NiPd3Ge4 (Cc)

NiPd3Ge4 was modelled from NiGe (Pnma) by replacing 75% of the Ni by Pd in an ordered pattern.

r2SCAN: meta-GGA DFT, gave the structure
PBEsol: plane-wave DFT, relaxed for itself
MACE-MPA-0: machine-learned potential, relaxed for itself

Computing times, on virtual CPUs of a shared AMD EPYC server
Method | k-points | One run
r2SCAN | 6×6×6 | 3.4 min on 6 CPUs
PBEsol | 6×6×6 | 3.1 min on 4 CPUs
r2SCAN+rVV10 | 6×6×6 | 4.4 min on 2 CPUs
MACE-MPA-0 | n/a | under 1 s on 1 CPU
One run is the wall time to compute the 16-atom cell from scratch, at fixed geometry with those k-points, plus any analysis of its bands, orbitals and charges, which differs between methods.

The properties listed below are for a state with no moment on Ni. The density of states is a broadened average over interpolated bands, and can be 20% or more from the value at the Fermi level itself.

The crystal is monoclinic (Cc). Its primitive cell in POSCAR format:
NiPd3Ge4
1.0
-5.6727 3.5462 -0.0059
5.6727 3.5462 -0.0059
0 -3.5362 -6.1497
Pd Ni Ge
6 2 8
Direct
0.533 0.0354 0.3087
0.9749 0.4679 0.6889
0.4718 0.9678 0.6923
0.2854 0.283 0.8087
0.7179 0.7249 0.1889
0.2178 0.2218 0.1923
0.023 0.5237 0.3055
0.7737 0.773 0.8055
0.7516 0.4361 0.9267
0.2277 0.9235 0.9146
0.7647 0.0765 0.0756
0.2498 0.5726 0.0876
0.6861 0.5016 0.4267
0.1735 0.9777 0.4146
0.8226 0.9998 0.5876
0.3265 0.5147 0.5756

Method | Formation energy (eV/atom) | Volume per atom (Å³) | Bulk modulus (GPa) | Density of states within 0.4 eV of E_F (states/eV per atom)
r2SCAN | −0.357 | 15.48 | n/a | 0.29
PBEsol | −0.453 | 15.20 | n/a | 0.30
MACE-MPA-0 | −0.398 | 15.82 | 116 | n/a

It has no band gap in r2SCAN, and the states at the Fermi level are mainly Ge p and Pd d.

At 0 K, MACE-MPA-0 finds no imaginary vibration in a supercell of 64 atoms. Its r2SCAN energy of mixing from NiGe and PdGe in the Pnma structure is +26 meV/atom.